Relaxed structures: Y2HfSiO7

In Y2HfSiO7, a fraction x of the Hf atoms was replaced by Zr. Every composition used one cell of 22 atoms with 2 of these sites, and the atoms and the lattice relaxed.

Y2ZrSiO7 (Cm), relaxed in LDA (VASP):
{"group": "Cm", "cell": {"a": 6.785, "b": 9.038, "c": 5.145, "beta": 100.56}, "sites": [["O", "2a", 0.0269, 0, 0.5364], ["O", "2a", 0.1061, 0.5, 0.2204], ["O", "2a", 0.4228, 0, 0.6757], ["O", "4b", 0.235, 0.149, 0.2317], ["O", "4b", 0.249, 0.3176, 0.7931], ["Si", "2a", 0.234, 0, 0.4177], ["Y", "4b", 0.4985, 0.1988, 0.0062], ["Zr", "2a", 0.2454, 0.5, 0.588]]}
